Magnetic moments of Ba4TiMn3O12 (Cmmm)

The starting structure is that of Sr4HfTi3O12 (Cmmm), with Ti replaced by Mn, Hf replaced by Ti, and Sr replaced by Ba.

Method
VASP relaxed the atoms and the lattice in PBE+U, with PBE PAW potentials (O, Ti_pv, Mn_pv, Ba_sv_GW), a 520 eV cutoff, Gaussian smearing of 0.05 eV, U = 3.9 eV on Mn d and 3×3×6 k-points along the computed cell's own vectors. r2SCAN was run once at that geometry, with no U, from the same starting spins. The spins are collinear and spin–orbit coupling is left out, so no moment has an orbital part. An atom's moment is the part within a sphere round it, so the atoms' moments needn't add up to the cell's. In a test, such moments on V to Ni lay typically 0.2 to 0.4 μB from measured ordered moments. In a test, a search of spin orders like the one below ended with antiparallel spins for three in four known antiferromagnets, and with parallel ones for seven in eight ferromagnets.

Computing times, on virtual CPUs of a shared server
Method | k-points | Work | Runs | Total CPU time
PBE+U (VASP) | 3×3×6 | 1 cell of 20 atoms, relaxed | 9 | 4.7 h
r2SCAN (VASP) | 3×3×6 | 1 cell of 20 atoms, fixed geometry | 1 | 94 min
A total includes any relaxation, mostly from another method's geometry, and further runs for band edges, spin states, other properties or references, whose cells and meshes can differ.

In a metal, r2SCAN tends to overstate moments. The PBE+U formation energy is against the pure elements, each relaxed by the same method but with no U on Mn. It includes the fitted corrections of Wang et al. (2021) that the Materials Project uses: −0.687 eV for each O and −1.668 eV for each Mn. In a test on known compounds, such values lay typically 0.05 eV per atom from measured enthalpies, and over 0.18 in one case of ten. It doesn't show whether the crystal is stable against other compounds.

Results
Property | Method and value
Net spin moment of the 20-atom cell | PBE+U gives 3.22 μB, r2SCAN gives 3.32 μB
Formation energy | PBE+U gives −2.677 eV/atom
Volume | PBE+U gives 12.80 Å³ per atom

In PBE+U the state given has antiparallel spins that don't cancel, and no gap or one of under 0.1 eV. Its spins started with sizes of 5 μB on Mn. The crystal was first relaxed from a start with parallel spins, and two other patterns of signs were then tried at that geometry. The lower lay 2 meV per atom of Mn below the first state, so it was relaxed in its turn and is the one given. The first had parallel spins, with a net moment of 9.39 μB for this cell. So small a difference leaves the true order open. The relaxation kept the symmetry of the atoms and their starting spins. Any distortions of under 0.02 Å were then averaged out. r2SCAN reached another spin state than PBE+U did.

Structure
The crystal is orthorhombic (Cmmm). Its 20-atom cell in extended XYZ format, in Å:
20
Lattice="4.0028 -7.9167 0 4.0028 7.9167 0 0 0 4.0406" pbc="T T T"
O 4.003 1.966 0
O 4.003 -1.966 0
O 4.003 -5.927 0
O 4.003 5.927 0
O 2.001 -3.958 0
O 5.992 0 0
O 2.001 3.958 0
O 2.014 0 0
O 4.003 3.961 2.02
O 4.003 0 2.02
O 4.003 -3.961 2.02
O 0 0 2.02
Ti 0 0 0
Mn 4.003 3.965 0
Mn 4.003 0 0
Mn 4.003 -3.965 0
Ba 5.983 1.999 2.02
Ba 5.983 -1.999 2.02
Ba 2.022 1.999 2.02
Ba 2.022 -1.999 2.02

Spin moments in μB, in the same order of atoms:
PBE+U: −0.04 −0.04 −0.06 −0.06 −0.10 0.02 −0.10 0.02 −0.10 0.05 −0.10 −0.01 0.01 3.51 −3.32 3.51 0.00 0.00 0.00 0.00
r2SCAN: 0.00 0.00 0.01 0.01 0.04 0.00 0.04 0.00 0.02 −0.04 0.02 −0.01 0.01 2.98 −2.84 2.98 0.00 0.00 0.00 0.00